Monoclinic InCdBiBr4Cl2 from first principles

InCdBiBr4Cl2 was derived from TlCdSbCl6 (P312) by replacing Sb by Bi, then replacing Tl by In, then replacing 66.7% of the Cl by Br in an ordered pattern.

The geometry is from HSE06 (our DFT code, 420 eV cutoff) under symmetry constraints. Values from r2SCAN (our DFT code) and r2SCAN+SOC (our DFT code) follow a separate relaxation.

Computing times, on virtual CPUs of a shared AMD EPYC server
Method | k-points | One run
HSE06 (our DFT code) | 4×4×4 | 2.2 min on 2 CPUs
r2SCAN (our DFT code) | 4×4×4 | 91 s on 1 CPU
r2SCAN+SOC (our DFT code) | 4×4×4 | 1.8 min on 2 CPUs
DD-r2SCANH (VASP) | 3×3×2 | not given
One run is the wall time to compute the 9-atom cell from scratch, at fixed geometry with those k-points, plus any analysis of its bands, orbitals and charges, which differs between methods. One run of DD-r2SCANH (VASP) leaves out the run for its permittivity.

The formation energy's elemental references include the Br2 molecule.

data_InCdBiBr4Cl2
_symmetry_space_group_name_H-M 'C2'
_symmetry_Int_Tables_number 5
_cell_length_a 7.148
_cell_length_b 12.541
_cell_length_c 7.217
_cell_angle_alpha 90
_cell_angle_beta 91.97
_cell_angle_gamma 90
loop_
_atom_site_label
_atom_site_fract_x
_atom_site_fract_y
_atom_site_fract_z
Br1 0.1281 0.5015 0.2744
Br2 0.1669 0.8125 0.2683
Cl1 0.1822 0.1811 0.2961
Cd1 0 0.6648 0.5
Bi1 0 0.3299 0.5
In1 0 0.0152 0

Cd has 4 Br at 2.79 and 2 Cl at 2.67 Å; In has 4 Br at 3.37 to 3.39 and 2 Cl at 3.22 Å; Bi has 4 Br at 2.87 and 2 Cl at 2.73 Å.

Property | HSE06 | r2SCAN | r2SCAN+SOC
Band gap (eV) | 3.58 | 2.88 | 1.82
Formation energy (eV/atom) | −0.967 | −1.069 | −1.021
Volume per atom (Å³) | 35.92 | 34.81 | 34.75
Harmonic-mean electron mass (m_e) | n/a | 0.923 | 1.036
Harmonic-mean hole mass (m_e) | n/a | 0.76 | 0.74

In HSE06 the gap is indirect. The hybrid DD-r2SCANH in the program VASP disagrees on the band gap, giving 4.50 eV.

At 0 K, HSE06 finds no imaginary vibration at the zone centre.